Relaxed structures: YPb3

The amount of Ca in YPb3 was varied, by putting it in place of one Y atom in cells of 32 and 16 atoms. In each cell the atoms and the lattice relaxed.

Ca substituting for Y in YPb3 (Pm-3m), 12.5% Ca, relaxed in r2SCAN (VASP):
{"group": "Pm-3m", "cell": {"a": 9.74}, "sites": [["Ca", "1a", 0, 0, 0], ["Pb", "12i", 0, 0.2507, 0.2507], ["Pb", "12j", 0.2499, 0.2499, 0.5], ["Y", "1b", 0.5, 0.5, 0.5], ["Y", "3c", 0, 0.5, 0.5], ["Y", "3d", 0, 0, 0.5]]}

Ca substituting for Y in YPb3 (Pm-3m), 12.5% Ca, relaxed in PBEsol (GPAW):
{"group": "Pm-3m", "cell": {"a": 9.609}, "sites": [["Ca", "1a", 0, 0, 0], ["Pb", "12i", 0, 0.2507, 0.2507], ["Pb", "12j", 0.25, 0.25, 0.5], ["Y", "1b", 0.5, 0.5, 0.5], ["Y", "3c", 0, 0.5, 0.5], ["Y", "3d", 0, 0, 0.5]]}

Ca substituting for Y in YPb3 (Pm-3m), 12.5% Ca, relaxed in LDA (CP2K):
{"group": "Pm-3m", "cell": {"a": 9.47}, "sites": [["Ca", "1a", 0, 0, 0], ["Pb", "12i", 0, 0.2505, 0.2505], ["Pb", "12j", 0.25, 0.25, 0.5], ["Y", "1b", 0.5, 0.5, 0.5], ["Y", "3c", 0, 0.5, 0.5], ["Y", "3d", 0, 0, 0.5]]}

Ca substituting for Y in YPb3 (Pm-3m), 25% Ca, relaxed in r2SCAN (VASP):
{"group": "Im-3m", "cell": {"a": 9.752}, "sites": [["Ca", "2a", 0, 0, 0], ["Pb", "24h", 0, 0.2515, 0.2515], ["Y", "6b", 0, 0, 0.5]]}

Ca substituting for Y in YPb3 (Pm-3m), 25% Ca, relaxed in PBEsol (GPAW):
{"group": "Im-3m", "cell": {"a": 9.621}, "sites": [["Ca", "2a", 0, 0, 0], ["Pb", "24h", 0, 0.2512, 0.2512], ["Y", "6b", 0, 0, 0.5]]}

Ca substituting for Y in YPb3 (Pm-3m), 25% Ca, relaxed in LDA (CP2K):
{"group": "Im-3m", "cell": {"a": 9.476}, "sites": [["Ca", "2a", 0, 0, 0], ["Pb", "24h", 0, 0.2508, 0.2508], ["Y", "6b", 0, 0, 0.5]]}
